Relaxed structures: Hf2TiPt2Ni2As4

In Hf2TiPt2Ni2As4, one Ni atom in 6 (9-fold site) was replaced by Co, Cu or Pd. All runs used one cell of 33 atoms, in which the atoms and the lattice relaxed.

Hf2TiPt2Ni2As4 (Pm), relaxed in r2SCAN:
{"group": "Pm", "cell": {"a": 6.411, "b": 3.828, "c": 7.389, "beta": 90.37}, "sites": [["As", "1a", 0.2269, 0, 0.2242], ["As", "1a", 0.7008, 0, 0.9653], ["As", "1b", 0.2357, 0.5, 0.656], ["As", "1b", 0.7072, 0.5, 0.4036], ["Hf", "1a", 0.9248, 0, 0.6233], ["Hf", "1b", 0.9991, 0.5, 0.0003], ["Ni", "1a", 0.8516, 0, 0.2604], ["Ni", "1b", 0.0903, 0.5, 0.3636], ["Pt", "1a", 0.2857, 0, 0.8765], ["Pt", "1b", 0.6277, 0.5, 0.7301], ["Ti", "1b", 0.4839, 0.5, 0.1223]]}

Hf2TiPt2Ni2As4 (Pm), relaxed in PBEsol:
{"group": "Pm", "cell": {"a": 6.347, "b": 3.805, "c": 7.346, "beta": 90.1}, "sites": [["As", "1a", 0.2973, 0, 0.4066], ["As", "1a", 0.7672, 0, 0.6554], ["As", "1b", 0.2957, 0.5, 0.963], ["As", "1b", 0.7728, 0.5, 0.2232], ["Hf", "1a", 0.9985, 0, 0.999], ["Hf", "1b", 0.0748, 0.5, 0.6237], ["Ni", "1a", 0.9114, 0, 0.3635], ["Ni", "1b", 0.1529, 0.5, 0.2588], ["Pt", "1a", 0.3785, 0, 0.7348], ["Pt", "1b", 0.7034, 0.5, 0.8745], ["Ti", "1a", 0.5138, 0, 0.1231]]}

Hf2TiPt2Ni2As4 (started in Pm), relaxed in HSE06:
33
Lattice="6.3978 -3.8154 0.008 -0.0014 3.8152 7.3566 -6.3976 -7.6306 -0.0078" pbc="T T T"
Hf 0.007 -7.631 0.008
Hf 0.007 -3.816 0.008
Hf 0.006 0 0.008
Ti -3.282 -7.632 0.918
Ti -3.283 -3.816 0.918
Ti 3.115 -3.816 0.926
As -4.94 -5.723 1.617
As 1.458 -5.723 1.625
As 1.457 -1.908 1.625
Ni -0.98 -9.538 1.894
Ni -0.98 -5.723 1.894
Ni -0.98 -1.907 1.894
Ni 0.588 -7.63 2.68
Ni 0.587 -3.815 2.679
Ni 0.587 0 2.679
As -1.892 -7.63 2.988
As -1.892 -3.815 2.988
As 4.506 -3.815 2.996
Hf -0.485 -5.723 4.567
Hf -0.486 -1.908 4.567
Hf 5.912 -1.908 4.575
As -4.928 -3.816 4.841
As 1.469 -3.816 4.849
As 1.469 0 4.849
Pt -2.429 -3.815 5.393
Pt 3.969 -3.815 5.401
Pt 3.969 0 5.401
Pt 1.898 -5.723 6.441
Pt 1.898 -1.908 6.441
Pt 1.898 1.907 6.441
As -1.898 -5.723 7.075
As -1.898 -1.908 7.075
As 4.5 -1.908 7.083

Co substituting for Ni (9-fold site) in Hf2TiPt2Ni2As4 (Pm), 1 in 6, relaxed in r2SCAN:
33
Lattice="6.4007 -3.8288 -0.0034 -0.0146 3.8282 7.384 -6.3998 -7.6563 0.0037" pbc="T T T"
Hf -0.01 -7.65 0.009
Hf -0.009 -3.836 0.01
Ti -3.302 -7.652 0.91
Ti -3.303 -3.825 0.909
Ti 3.089 -3.836 0.912
As -4.956 -5.738 1.657
As 1.41 -5.745 1.655
As 1.444 -1.916 1.654
Ni -0.964 -9.575 1.931
Co -0.956 -5.744 1.903
Ni -0.968 -1.91 1.929
Ni 0.573 -7.668 2.695
Ni 0.571 -3.819 2.692
Ni 0.571 0 2.678
As -1.875 -7.637 2.968
As -1.878 -3.849 2.972
As 4.515 -3.828 2.991
Hf -0.478 -5.742 4.566
Hf -0.482 -1.916 4.605
Hf 5.916 -1.915 4.599
As 1.496 -3.828 4.849
As 1.499 0.002 4.84
As -4.898 -3.83 4.852
Pt -2.38 -3.832 5.393
Pt 4.007 -3.832 5.404
Pt 4.016 0.006 5.378
Pt 1.829 -5.745 6.475
Pt 1.83 -1.911 6.465
Pt 1.834 1.914 6.471
As -1.927 -5.748 7.131
As -1.924 -1.914 7.127
As 4.471 -1.909 7.128
Hf 6.381 0.001 7.377

Co substituting for Ni (9-fold site) in Hf2TiPt2Ni2As4 (Pm), 1 in 6, relaxed in PBEsol:
33
Lattice="6.337 -3.8047 0.0226 0.0157 3.8044 7.3435 -6.3366 -7.6088 -0.0225" pbc="T T T"
Hf 0.004 -3.808 -0.001
Ti -3.254 -7.606 0.894
Ti -3.255 -3.799 0.895
Ti 3.077 -3.812 0.92
As -4.9 -5.704 1.622
As 1.403 -5.709 1.643
As 1.438 -1.904 1.643
Ni -0.973 -9.515 1.905
Co -0.962 -5.708 1.882
Ni -0.976 -1.898 1.905
Ni 0.571 -7.62 2.683
Ni 0.57 -3.794 2.679
Ni 0.568 0 2.667
As -1.869 -7.587 2.965
As -1.871 -3.827 2.968
As 4.456 -3.804 3.011
Hf -0.456 -5.706 4.548
Hf -0.458 -1.904 4.582
Hf 5.877 -1.903 4.601
As -4.844 -3.805 4.8
As 1.488 -3.806 4.823
As 1.49 0.002 4.815
Pt -2.374 -3.805 5.384
Pt 3.953 -3.808 5.419
Pt 3.959 0.003 5.398
Pt 1.9 -5.709 6.434
Pt 1.897 -1.9 6.423
Pt 1.903 1.902 6.428
As -1.859 -5.711 7.068
As -1.854 -1.902 7.071
As 4.475 -1.899 7.092
Hf -6.313 -3.804 7.311
Hf 0.018 -3.801 7.343

Co substituting for Ni (9-fold site) in Hf2TiPt2Ni2As4 (Pm), 1 in 6, relaxed in HSE06:
33
Lattice="6.3857 -3.8171 0.0233 0.0161 3.8163 7.3499 -6.3844 -7.632 -0.0232" pbc="T T T"
Hf -0.007 -7.626 0.014
Hf -0.008 -3.823 0.016
Hf 0.002 0 0.002
Ti -3.273 -7.623 0.908
Ti -3.275 -3.818 0.908
Ti 3.1 -3.824 0.938
As -4.936 -5.718 1.604
As 1.417 -5.727 1.63
As 1.45 -1.911 1.629
Ni -0.982 -9.543 1.905
Co -0.965 -5.726 1.882
Ni -0.986 -1.905 1.904
Ni 0.595 -7.64 2.681
Ni 0.594 -3.81 2.677
Ni 0.598 0.001 2.668
As -1.871 -7.607 2.959
As -1.874 -3.843 2.963
As 4.508 -3.817 3.011
Hf -0.458 -5.724 4.528
Hf -0.463 -1.91 4.568
Hf 5.92 -1.908 4.588
As -4.894 -3.819 4.826
As 1.489 0.002 4.843
As 1.488 -3.814 4.85
Pt -2.39 -3.818 5.376
Pt 3.984 -3.821 5.418
Pt 3.989 0.005 5.389
Pt 1.905 -5.727 6.445
Pt 1.905 -1.904 6.442
Pt 1.914 1.908 6.444
As -1.88 -5.73 7.073
As -1.875 -1.909 7.072
As 4.501 -1.902 7.096

Cu substituting for Ni (9-fold site) in Hf2TiPt2Ni2As4 (Pm), 1 in 6, relaxed in r2SCAN:
33
Lattice="6.419 -3.8377 -0.0396 -0.0563 3.8378 7.4049 -6.4189 -7.6752 0.0393" pbc="T T T"
Hf 6.405 -3.843 -0.024
Ti -3.324 -7.676 0.908
Ti -3.319 -3.847 0.901
Ti 3.103 -3.828 0.869
As -4.97 -5.758 1.692
As 1.502 -5.754 1.668
As 1.453 -1.92 1.657
Ni -0.948 -9.593 1.931
Ni -0.945 -1.917 1.929
Cu -1.005 -5.758 1.958
Ni 0.563 -7.654 2.673
Ni 0.561 -3.858 2.678
Ni 0.574 -0.001 2.695
As 4.535 -3.837 2.936
As -1.906 -7.715 3.019
As -1.906 -3.799 3.009
Hf -0.517 -1.915 4.613
Hf 5.906 -1.926 4.578
Hf -0.534 -5.753 4.664
As 1.497 -3.835 4.843
As -4.937 -3.836 4.882
As 1.498 -0.004 4.856
Pt -2.433 -3.829 5.422
Pt 4.01 -3.834 5.359
Pt 3.999 -0.01 5.397
Pt 1.739 -5.759 6.477
Pt 1.737 -1.921 6.498
Pt 1.751 1.924 6.486
As -1.995 -1.919 7.14
As 4.436 -1.924 7.116
As -1.983 -5.751 7.162
Hf -0.061 -3.846 7.401
Hf -0.064 0.014 7.401

Cu substituting for Ni (9-fold site) in Hf2TiPt2Ni2As4 (Pm), 1 in 6, relaxed in PBEsol:
33
Lattice="6.3506 -3.8147 -0.004 -0.0151 3.8145 7.3579 -6.3504 -7.6291 0.0041" pbc="T T T"
Ti -3.268 -7.628 0.894
Ti -3.264 -3.826 0.888
Ti 3.088 -3.803 0.893
As -4.909 -5.723 1.645
As 1.445 -1.909 1.645
As 1.493 -5.72 1.658
Ni -0.96 -9.538 1.901
Cu -1.014 -5.724 1.931
Ni -0.959 -1.905 1.898
Ni 0.56 -7.612 2.66
Ni 0.558 -3.831 2.663
Ni 0.571 -0.001 2.678
As -1.9 -7.672 3.014
As -1.899 -3.773 3.004
As 4.472 -3.815 2.972
Hf -0.497 -5.72 4.629
Hf -0.485 -1.904 4.586
Hf 5.87 -1.913 4.587
As -4.881 -3.815 4.817
As 1.481 -3.81 4.813
As 1.481 -0.005 4.827
Pt -2.419 -3.814 5.413
Pt 3.948 -3.808 5.389
Pt 3.941 -0.005 5.422
Pt 1.836 -5.723 6.427
Pt 1.851 1.911 6.438
Pt 1.844 -1.91 6.452
As -1.896 -5.718 7.091
As -1.911 -1.907 7.065
As 4.456 -1.911 7.079
Hf -0.001 -3.818 7.341
Hf -0.004 0.008 7.341
Hf -6.358 -3.819 7.36

Cu substituting for Ni (9-fold site) in Hf2TiPt2Ni2As4 (Pm), 1 in 6, relaxed in HSE06:
33
Lattice="6.3966 -3.8285 -0.0058 -0.0174 3.8285 7.3794 -6.3961 -7.6562 0.0055" pbc="T T T"
Hf -0.001 -0.004 0.013
Ti -3.289 -7.66 0.913
Ti -3.282 -3.837 0.904
Ti 3.116 -3.816 0.91
As -4.942 -5.742 1.628
As 1.508 -5.74 1.637
As 1.456 -1.916 1.627
Ni -0.964 -9.572 1.901
Cu -1.027 -5.745 1.936
Ni -0.963 -1.91 1.896
Ni 0.591 -7.635 2.671
Ni 0.591 -3.849 2.673
Ni 0.605 -0.001 2.689
As -1.898 -7.702 3.026
As -1.896 -3.784 3.012
As 4.522 -3.829 2.973
Hf -0.515 -5.74 4.633
Hf -0.496 -1.909 4.579
Hf 5.904 -1.922 4.58
As 1.475 -3.826 4.849
As -4.934 -3.826 4.856
As 1.476 -0.004 4.864
Pt -2.443 -3.82 5.42
Pt 3.972 -3.825 5.389
Pt 3.964 -0.009 5.432
Pt 1.842 -5.744 6.451
Pt 1.844 -1.918 6.473
Pt 1.855 1.921 6.461
As -1.922 -5.737 7.113
As -1.937 -1.914 7.087
As 4.477 -1.92 7.096
Hf -0.009 -3.837 7.371
Hf -0.015 0.013 7.37

Pd substituting for Ni (9-fold site) in Hf2TiPt2Ni2As4 (Pm), 1 in 6, relaxed in r2SCAN:
33
Lattice="6.4207 -3.841 -0.0231 -0.0378 3.84 7.4211 -6.4212 -7.6829 0.0251" pbc="T T T"
Hf 0.007 -0.006 0.008
Ti -3.315 -7.691 0.94
Ti -3.298 -3.836 0.93
Ti 3.122 -3.839 0.892
As -4.964 -5.757 1.683
As 1.522 -5.76 1.667
As 1.458 -1.926 1.654
Ni -0.949 -9.615 1.931
Pd -1.06 -5.763 1.905
Ni -0.946 -1.907 1.927
Ni 0.577 -7.687 2.697
Ni 0.576 -3.836 2.692
Ni 0.58 0 2.698
As 4.535 -3.839 2.973
As -1.954 -7.793 3.061
As -1.954 -3.732 3.061
Hf -0.523 -5.769 4.649
Hf -0.489 -1.905 4.613
Hf 5.928 -1.932 4.603
As -4.959 -3.84 4.898
As 1.466 -3.845 4.864
As 1.487 -0.002 4.873
Pt 3.99 -3.799 5.383
Pt 4.001 -0.006 5.447
Pt -2.442 -3.885 5.461
Pt 1.8 -5.763 6.512
Pt 1.811 -1.927 6.506
Pt 1.816 1.923 6.5
As -1.992 -1.912 7.024
As 4.484 -1.929 7.146
As -1.942 -5.765 7.179
Hf -0.029 -3.842 7.404
Hf -0.024 0.004 7.4

Pd substituting for Ni (9-fold site) in Hf2TiPt2Ni2As4 (Pm), 1 in 6, relaxed in PBEsol:
33
Lattice="6.3553 -3.8164 0.0038 -0.0063 3.8158 7.379 -6.3558 -7.6335 -0.0024" pbc="T T T"
Ti -3.264 -7.64 0.921
Ti -3.251 -3.814 0.91
Ti 3.106 -3.813 0.905
As -4.908 -5.719 1.642
As 1.451 -1.914 1.642
As 1.514 -5.725 1.662
Ni -0.957 -9.554 1.906
Pd -1.06 -5.726 1.892
Ni -0.954 -1.895 1.899
Ni 0.57 -7.638 2.687
Ni 0.571 -3.812 2.679
Ni 0.578 0 2.684
As 4.474 -3.815 2.997
As -1.949 -3.707 3.049
As -1.949 -7.744 3.054
Hf -0.496 -5.728 4.623
Hf -0.459 -1.894 4.584
Hf 5.887 -1.922 4.607
As -4.903 -3.816 4.845
As 1.457 -3.82 4.838
As 1.479 -0.002 4.845
Pt -2.432 -3.849 5.444
Pt 3.93 -3.783 5.401
Pt 3.944 -0.004 5.463
Pt 1.874 -5.725 6.465
Pt 1.887 -1.913 6.464
Pt 1.891 1.91 6.456
As -1.913 -1.9 6.973
As -1.871 -5.726 7.115
As 4.488 -1.916 7.106
Hf -6.342 -3.823 7.373
Hf 0.013 -3.814 7.355
Hf 0.019 0.001 7.351

Pd substituting for Ni (9-fold site) in Hf2TiPt2Ni2As4 (Pm), 1 in 6, relaxed in HSE06:
33
Lattice="6.4084 -3.8282 0.0006 -0.0106 3.8269 7.3896 -6.408 -7.6558 0.0011" pbc="T T T"
Hf 0.014 -0.005 0.014
Ti -3.29 -7.664 0.941
Ti -3.272 -3.824 0.927
Ti 3.136 -3.827 0.919
As -4.943 -5.736 1.629
As 1.531 -5.742 1.639
As 1.467 -1.919 1.627
Ni -0.969 -9.58 1.9
Pd -1.066 -5.744 1.888
Ni -0.966 -1.903 1.896
Ni 0.6 -7.661 2.695
Ni 0.601 -3.823 2.686
Ni 0.601 0.001 2.692
As 4.522 -3.826 2.995
As -1.96 -7.763 3.056
As -1.96 -3.723 3.052
Hf -0.508 -5.745 4.612
Hf -0.472 -1.901 4.572
Hf 5.928 -1.927 4.588
As -4.966 -3.827 4.883
As 1.449 -3.832 4.87
As 1.469 -0.001 4.879
Pt -2.459 -3.859 5.448
Pt 3.958 -3.796 5.397
Pt 3.971 -0.005 5.46
Pt 1.888 -5.742 6.479
Pt 1.896 -1.92 6.475
Pt 1.9 1.916 6.472
As -1.935 -1.905 6.978
As -1.9 -5.743 7.119
As 4.515 -1.922 7.108
Hf 0.007 -3.829 7.379
Hf 0.011 0.002 7.377
